Relaxed structures: Fe

The amount of Ta in Fe was varied, by putting it in place of one Fe atom in cells of 32, 16 and 8 atoms. In each cell the atoms and the lattice relaxed.

Fe (Im-3m), spin-polarized, relaxed in WC (GPAW):
{"group": "Im-3m", "cell": {"a": 2.801}, "sites": [["Fe", "2a", 0, 0, 0]]}

Ta substituting for Fe in Fe (Im-3m), 3.12% Ta, spin-polarized, relaxed in PBEsol (VASP):
{"group": "Fm-3m", "cell": {"a": 11.221}, "sites": [["Fe", "4b", 0, 0, 0.5], ["Fe", "8c", 0.25, 0.25, 0.25], ["Fe", "24d", 0, 0.25, 0.25], ["Fe", "24e", 0, 0, 0.2514], ["Fe", "32f", 0.1245, 0.1245, 0.3755], ["Fe", "32f", 0.128, 0.128, 0.128], ["Ta", "4a", 0, 0, 0]]}

Ta substituting for Fe in Fe (Im-3m), 6.25% Ta, spin-polarized, relaxed in PBEsol (VASP):
{"group": "Pm-3m", "cell": {"a": 5.645}, "sites": [["Fe", "1b", 0.5, 0.5, 0.5], ["Fe", "3c", 0, 0.5, 0.5], ["Fe", "3d", 0, 0, 0.5], ["Fe", "8g", 0.255, 0.255, 0.255], ["Ta", "1a", 0, 0, 0]]}

Ta substituting for Fe in Fe (Im-3m), 12.5% Ta, spin-polarized, relaxed in PBEsol (VASP):
{"group": "Im-3m", "cell": {"a": 5.718}, "sites": [["Fe", "6b", 0, 0, 0.5], ["Fe", "8c", 0.25, 0.25, 0.25], ["Ta", "2a", 0, 0, 0]]}

Ta substituting for Fe in Fe (Im-3m), 12.5% Ta, spin-polarized, relaxed in WC (GPAW):
{"group": "Im-3m", "cell": {"a": 5.743}, "sites": [["Fe", "6b", 0, 0, 0.5], ["Fe", "8c", 0.25, 0.25, 0.25], ["Ta", "2a", 0, 0, 0]]}
